ScFeSi (Pnma)

The starting structure is Materials Project mp-22701.

Method
VASP relaxed the atoms and the lattice in PBE, with PBE PAW potentials (Si, Sc_sv, Fe_pv), a 520 eV cutoff, Gaussian smearing of 0.1 eV and 4×7×4 k-points along the computed cell's own vectors. The spins are collinear and spin–orbit coupling is left out, so no moment has an orbital part. An atom's moment is the part within a sphere round it, so the atoms' moments needn't add up to the cell's.

Computing times, on virtual CPUs of a shared Intel Xeon server
Method | k-points | Work | Runs | Total CPU time
PBE (VASP) | 4×7×4 | 1 cell of 12 atoms, relaxed | 5 | 6.2 h
A total includes any relaxation, mostly from another method's geometry, and further runs for band edges, spin states, other properties or references, whose cells and meshes can differ.

The PBE formation energy is against the pure elements, each relaxed by the same method, and has no fitted corrections. In a test on known compounds, such values lay typically 0.05 eV per atom from measured enthalpies, and over 0.18 in one case of ten. It doesn't show whether the crystal is stable against other compounds.

Structure
The crystal is orthorhombic, Pnma (No. 62), with a = 6.544 Å, b = 4.054 Å, c = 6.650 Å. These and the sites are of the conventional cell, and the computed one has 12 atoms.

Element | Site | Position | Spin moment in PBE (μB)
Si | 4c | 0.2995, 1/4, 0.3919 | 0.00
Sc | 4c | 0.0136, 3/4, 0.3088 | 0.00
Fe | 4c | 0.1528, 1/4, 0.0620 | 0.02

Results
Property | Method and value
Net spin moment of the 12-atom cell | PBE gives 0.08 μB
Formation energy | PBE gives −0.681 eV/atom
Volume | PBE gives 14.70 Å³ per atom

In PBE the state given has no atom with a moment of 0.1 μB or more, and no gap or one of under 0.1 eV. Its spins started with sizes of 3 μB on Fe. The crystal was first relaxed from a start with parallel spins, and two other patterns of signs were then tried at that geometry. Both ended with much the same moments as the first. An order that wasn't tried may lie lower. The relaxation kept the symmetry of the atoms and their starting spins. Any distortions of under 0.02 Å were then averaged out.